Computed properties of TiAs2O6F2 (P-3)

This crystal was modelled from TiP2O6F2 (P-3) by replacing P by As.

How was it computed?
VASP relaxed the cell in HSE06+D3, with PBE PAW potentials (O, F, Ti_sv, As), a 520 eV cutoff, Gaussian smearing of 0.02 eV, 25% exact exchange screened at 0.2 1/Å, and energies, forces and stresses corrected to twice the k-points along each axis by r2SCAN's change. That geometry also served for r2SCAN (our DFT code). A copy was also relaxed with r2SCAN+D3(BJ) (our DFT code).

Computing times, on virtual CPUs of a shared AMD EPYC server
Method | k-points | One run
HSE06+D3 (VASP) | 3×3×2 | not given
r2SCAN+D3(BJ) (our DFT code) | 6×6×4 | 26 s on 1 CPU
r2SCAN (our DFT code) | 6×6×4 | 51 s on 1 CPU
MS1 (VASP) | 6×6×4 | not given
HISS (our DFT code) | 4×4×3 | 52 s on 1 CPU
One run is the wall time to compute the 11-atom cell from scratch, at fixed geometry with those k-points, plus any analysis of its bands, orbitals and charges, which differs between methods. Semilocal runs correct the energies, forces and stresses of HSE06+D3 (VASP) for a coarse k-mesh, and a single run's time leaves them out.

HSE06+D3 (VASP): In tests on layered crystals, this functional mostly had a layer's own lattice within 1%, but put the layers 2 to 3% too far apart. The HSE06+D3 k-mesh is coarse, which can put its gap about 0.1 eV off.

Where are the atoms?
data_TiAs2O6F2
_symmetry_space_group_name_H-M 'P-3'
_symmetry_Int_Tables_number 147
_cell_length_a 5.201
_cell_length_b 5.201
_cell_length_c 6.695
_cell_angle_alpha 90
_cell_angle_beta 90
_cell_angle_gamma 120
loop_
_atom_site_label
_atom_site_fract_x
_atom_site_fract_y
_atom_site_fract_z
O1 0.0626 0.3292 0.1679
F1 0.3333 0.6667 0.4838
As1 0.3333 0.6667 0.2304
Ti1 0 0 0

Ti has 6 O at 1.94 Å; As has 1 F at 1.70 and 3 O at 1.66 Å.

What is known of its stability?
At 0 K, HSE06+D3 finds no imaginary vibration at the zone centre.

What does the calculation predict?
Property | HSE06+D3 | r2SCAN+D3(BJ) | r2SCAN
Band gap (eV) | 5.07 | 3.73 | 3.72
Formation energy (eV/atom) | n/a | −2.071 | n/a
Volume per atom (Å³) | 14.26 | 13.87 | n/a
Long-wavelength refractive index | n/a | n/a | 1.79
Highest TO phonon at Γ (cm⁻¹) | 1002 | 965 | n/a

In HSE06+D3 the gap is nearly direct. The Bethe-Salpeter method HSE06+BSE in the program VASP has no result, as it failed a test of convergence.